Relaxed structures: Ru3Sn7

In Ru3Sn7, one Sn atom in 28 (7-fold site) was replaced by Fe or Cu. All runs used one cell of 40 atoms, in which the atoms and the lattice relaxed.

Ru3Sn7 (Im-3m), relaxed in HSE12s:
{"group": "Im-3m", "cell": {"a": 9.318}, "sites": [["Ru", "12e", 0, 0, 0.3447], ["Sn", "12d", 0, 0.25, 0.5], ["Sn", "16f", 0.1608, 0.1608, 0.1608]]}

Fe substituting for Sn (7-fold site) in Ru3Sn7 (Im-3m), 1 in 28, spin-polarized, relaxed in r2SCAN:
{"group": "R3m", "cell": {"a": 13.248, "c": 16.224}, "sites": [["Fe", "3a", 0, 0, 0.844], ["Ru", "9b", 0.1018, 0.5509, 0.051], ["Ru", "9b", 0.1107, 0.5554, 0.5515], ["Ru", "9b", 0.2177, 0.4354, 0.7816], ["Ru", "9b", 0.2192, 0.4385, 0.281], ["Sn", "3a", 0, 0, 0.1603], ["Sn", "3a", 0, 0, 0.3377], ["Sn", "3a", 0, 0, 0.6663], ["Sn", "9b", 0.1072, 0.2145, 0.5537], ["Sn", "9b", 0.1076, 0.2152, 0.0546], ["Sn", "9b", 0.2106, 0.1053, 0.9453], ["Sn", "9b", 0.2128, 0.1064, 0.4456], ["Sn", "18c", 0.0825, 0.415, 0.9159], ["Sn", "18c", 0.0856, 0.4188, 0.4172]]}

Fe substituting for Sn (7-fold site) in Ru3Sn7 (Im-3m), 1 in 28, spin-polarized, relaxed in PBEsol:
{"group": "R3m", "cell": {"a": 13.16, "c": 16.125}, "sites": [["Fe", "3a", 0, 0, 0.1547], ["Ru", "9b", 0.1008, 0.5504, 0.5516], ["Ru", "9b", 0.1044, 0.5522, 0.0523], ["Ru", "9b", 0.2177, 0.4353, 0.2825], ["Ru", "9b", 0.2196, 0.1098, 0.116], ["Sn", "3a", 0, 0, 0.33], ["Sn", "3a", 0, 0, 0.6624], ["Sn", "3a", 0, 0, 0.8389], ["Sn", "9b", 0.1066, 0.2132, 0.0548], ["Sn", "9b", 0.1069, 0.2138, 0.5546], ["Sn", "9b", 0.213, 0.1065, 0.4462], ["Sn", "9b", 0.2152, 0.1076, 0.9454], ["Sn", "18c", 0.0006, 0.2483, 0.2498], ["Sn", "18c", 0.0013, 0.252, 0.7508]]}

Fe substituting for Sn (7-fold site) in Ru3Sn7 (Im-3m), 1 in 28, spin-polarized, relaxed in r2SCAN+rVV10:
{"group": "R3m", "cell": {"a": 13.194, "c": 16.164}, "sites": [["Fe", "3a", 0, 0, 0.1564], ["Ru", "9b", 0.1021, 0.5511, 0.5518], ["Ru", "9b", 0.1051, 0.5525, 0.0523], ["Ru", "9b", 0.2176, 0.4352, 0.2823], ["Ru", "9b", 0.222, 0.444, 0.7818], ["Sn", "3a", 0, 0, 0.3335], ["Sn", "3a", 0, 0, 0.6623], ["Sn", "3a", 0, 0, 0.8395], ["Sn", "9b", 0.1054, 0.2108, 0.0547], ["Sn", "9b", 0.1065, 0.213, 0.5544], ["Sn", "9b", 0.2147, 0.1074, 0.4463], ["Sn", "9b", 0.2154, 0.1077, 0.9454], ["Sn", "18c", 0.0001, 0.2477, 0.2495], ["Sn", "18c", 0.0009, 0.2517, 0.7506]]}

Fe substituting for Sn (7-fold site) in Ru3Sn7 (Im-3m), 1 in 28, spin-polarized, relaxed in HSE12s:
{"group": "R3m", "cell": {"a": 13.131, "c": 16.131}, "sites": [["Fe", "3a", 0, 0, 0.157], ["Ru", "9b", 0.102, 0.551, 0.5516], ["Ru", "9b", 0.1045, 0.5523, 0.0526], ["Ru", "9b", 0.2176, 0.4353, 0.2823], ["Ru", "9b", 0.2204, 0.4409, 0.7814], ["Sn", "3a", 0, 0, 0.3376], ["Sn", "3a", 0, 0, 0.6633], ["Sn", "3a", 0, 0, 0.8407], ["Sn", "9b", 0.1046, 0.2093, 0.0542], ["Sn", "9b", 0.1062, 0.2123, 0.5541], ["Sn", "9b", 0.2161, 0.1081, 0.4465], ["Sn", "9b", 0.2168, 0.1084, 0.9454], ["Sn", "18c", 0.0005, 0.2477, 0.2492], ["Sn", "18c", 0.0827, 0.416, 0.417]]}

Cu substituting for Sn (7-fold site) in Ru3Sn7 (Im-3m), 1 in 28, relaxed in r2SCAN:
{"group": "R3m", "cell": {"a": 13.287, "c": 16.165}, "sites": [["Cu", "3a", 0, 0, 0.8523], ["Ru", "9b", 0.1006, 0.5503, 0.5521], ["Ru", "9b", 0.1017, 0.5509, 0.0515], ["Ru", "9b", 0.2193, 0.4385, 0.7796], ["Ru", "9b", 0.22, 0.44, 0.2821], ["Sn", "3a", 0, 0, 0.1577], ["Sn", "3a", 0, 0, 0.3366], ["Sn", "3a", 0, 0, 0.6624], ["Sn", "9b", 0.1085, 0.2169, 0.0537], ["Sn", "9b", 0.1094, 0.2188, 0.5551], ["Sn", "9b", 0.2015, 0.1008, 0.9424], ["Sn", "9b", 0.2097, 0.1049, 0.4471], ["Sn", "18c", 0.0001, 0.2487, 0.2494], ["Sn", "18c", 0.0012, 0.2491, 0.7506]]}

Cu substituting for Sn (7-fold site) in Ru3Sn7 (Im-3m), 1 in 28, relaxed in PBEsol:
{"group": "R3m", "cell": {"a": 13.213, "c": 16.046}, "sites": [["Cu", "3a", 0, 0, 0.8466], ["Ru", "9b", 0.1004, 0.5502, 0.5516], ["Ru", "9b", 0.1018, 0.5509, 0.0518], ["Ru", "9b", 0.2192, 0.4385, 0.7794], ["Ru", "9b", 0.2196, 0.4392, 0.2824], ["Sn", "3a", 0, 0, 0.1573], ["Sn", "3a", 0, 0, 0.336], ["Sn", "3a", 0, 0, 0.6666], ["Sn", "9b", 0.109, 0.2179, 0.0537], ["Sn", "9b", 0.1095, 0.2191, 0.5566], ["Sn", "9b", 0.2006, 0.1003, 0.9416], ["Sn", "9b", 0.2093, 0.1047, 0.4475], ["Sn", "18c", 0, 0.2487, 0.2495], ["Sn", "18c", 0.001, 0.2498, 0.7505]]}

Cu substituting for Sn (7-fold site) in Ru3Sn7 (Im-3m), 1 in 28, relaxed in r2SCAN+rVV10:
{"group": "R3m", "cell": {"a": 13.234, "c": 16.1}, "sites": [["Cu", "3a", 0, 0, 0.8492], ["Ru", "9b", 0.1008, 0.5504, 0.552], ["Ru", "9b", 0.1018, 0.5509, 0.0517], ["Ru", "9b", 0.2192, 0.4385, 0.7796], ["Ru", "9b", 0.2199, 0.4398, 0.2822], ["Sn", "3a", 0, 0, 0.1578], ["Sn", "3a", 0, 0, 0.3364], ["Sn", "3a", 0, 0, 0.6647], ["Sn", "9b", 0.1086, 0.2173, 0.0537], ["Sn", "9b", 0.1092, 0.2184, 0.5556], ["Sn", "9b", 0.2014, 0.1007, 0.9422], ["Sn", "9b", 0.2097, 0.1049, 0.4472], ["Sn", "18c", 0, 0.2487, 0.2494], ["Sn", "18c", 0.0011, 0.2493, 0.7506]]}
